Crystal record: NiAlSb (F-43m)

This crystal was modelled from NiAlP (F-43m) by replacing P by Sb.

How was it computed?
r2SCAN: meta-GGA DFT (our DFT code), gave the structure
HSE06: hybrid DFT (our DFT code), relaxed for itself
PBEsol: plane-wave DFT (VASP), relaxed for itself

Computing times, on virtual CPUs of a shared AMD EPYC server
Method | k-points | One run
r2SCAN (our DFT code) | 11×11×11 | 21 s on 1 CPU
r2SCAN (VASP) | 11×11×11 | not given
PBEsol (VASP) | 11×11×11 | not given
SCAN (VASP) | 11×11×11 | not given
HSE06 (our DFT code) | 9×9×9 | 33 s on 2 CPUs
HISS (our DFT code) | 9×9×9 | 40 s on 2 CPUs
RPA@r2SCAN (VASP) | n/a | not given
PBEsol+DMFT (w2dynamics) | 18×18×18 | not given
One run is the wall time to compute the 3-atom cell from scratch, at fixed geometry with those k-points, plus any analysis of its bands, orbitals and charges, which differs between methods. The RPA's time for a cell covers about twenty starts of its program, on the primitive cell and several k-meshes, which count as one run. DMFT's k-points and times are for primitive cells, which can have fewer atoms, and one run covers its bands and all the iterations of its loop.

The properties listed below are for a state with no moment on Ni. HSE06 tends to make a metal's bands too wide and its moments too large, so a GGA is often nearer to measurement. The density of states is a broadened average over interpolated bands, and can be 20% or more from the value at the Fermi level itself.

Where are the atoms?
data_NiAlSb
_symmetry_space_group_name_H-M 'F-43m'
_symmetry_Int_Tables_number 216
_cell_length_a 5.913
_cell_length_b 5.913
_cell_length_c 5.913
_cell_angle_alpha 90
_cell_angle_beta 90
_cell_angle_gamma 90
loop_
_atom_site_label
_atom_site_fract_x
_atom_site_fract_y
_atom_site_fract_z
Al1 0.25 0.25 0.25
Sb1 0.25 0.25 0.75
Ni1 0 0 0

What does the calculation predict?
Property | r2SCAN | HSE06 | PBEsol
Formation energy (eV/atom) | −0.359 | −0.433 | −0.374
Volume per atom (Å³) | 17.22 | 17.09 | 17.14
Bulk modulus (GPa) | n/a | 115 | 114
Density of states at E_F (states/eV per atom) | 0.26 | 0.22 | 0.29
Shear modulus (GPa) | n/a | 47 | 48
Debye temperature from elasticity (K) | n/a | 341 | 346

It has no band gap in r2SCAN. It has none in HSE06 or HISS either. Dynamical mean-field theory (PBEsol+DMFT in w2dynamics; U = 8.5 eV and J = 0.93 eV on Ni d; a static U of 2 eV on Sb p) describes the paramagnet at 600 K. Such results depend on U and J, and some true Mott insulators stay metals. The paramagnet is a Fermi liquid. It has a mass enhancement of 1.1 and no large unscreened d moment.

What is known of its stability?
At 0 K, r2SCAN finds no imaginary vibration at the zone centre. The RPA's numerical error is about 5 meV per atom in a crystal with a clear gap and 15 in one without, or at times three times that, so it doesn't resolve smaller differences. Its formation energies count from magnetic elements whose own energies can be 0.1 to 0.2 eV per atom off. In RPA@r2SCAN (VASP), at the r2SCAN geometry, this crystal's formation energy from the elements is −0.351 eV/atom.